Relaxed structures: NiSi

The amount of Al in NiSi was varied, by putting it in place of one Ni atom in cells of 32, 16 and 8 atoms. In each cell the atoms and the lattice relaxed.

Al substituting for Ni in NiSi (P213), 6.25% Al, relaxed in PBE:
{"group": "R3", "cell": {"a": 12.827, "c": 7.964}, "sites": [["Al", "3a", 0, 0, 0.4023], ["Ni", "9b", 0.0503, 0.2027, 0.199], ["Ni", "9b", 0.051, 0.7, 0.197], ["Ni", "9b", 0.1359, 0.0175, 0.8668], ["Ni", "9b", 0.1567, 0.4555, 0.2025], ["Ni", "9b", 0.1682, 0.3367, 0.7319], ["Si", "3a", 0, 0, 0.0852], ["Si", "9b", 0.0044, 0.502, 0.0957], ["Si", "9b", 0.0185, 0.3822, 0.6349], ["Si", "9b", 0.0205, 0.8785, 0.6476], ["Si", "9b", 0.0338, 0.8146, 0.9665], ["Si", "9b", 0.181, 0.7206, 0.9623]]}

Al substituting for Ni in NiSi (P213), 12.5% Al, relaxed in PBE:
{"group": "R3", "cell": {"a": 6.686, "c": 15.192}, "sites": [["Al", "3a", 0, 0, 0.072], ["Ni", "3a", 0, 0, 0.5714], ["Ni", "9b", 0.0426, 0.3729, 0.4726], ["Ni", "9b", 0.1361, 0.3906, 0.9783], ["Si", "3a", 0, 0, 0.4201], ["Si", "3a", 0, 0, 0.9062], ["Si", "9b", 0.003, 0.7754, 0.6946], ["Si", "9b", 0.0336, 0.6326, 0.8646]]}

Al substituting for Ni in NiSi (P213), 25% Al, relaxed in PBE:
{"group": "R3", "cell": {"a": 6.143, "c": 9.391}, "sites": [["Al", "3a", 0, 0, 0.8282], ["Ni", "9b", 0.0949, 0.6857, 0.0627], ["Si", "3a", 0, 0, 0.1637], ["Si", "9b", 0.0297, 0.2664, 0.6066]]}
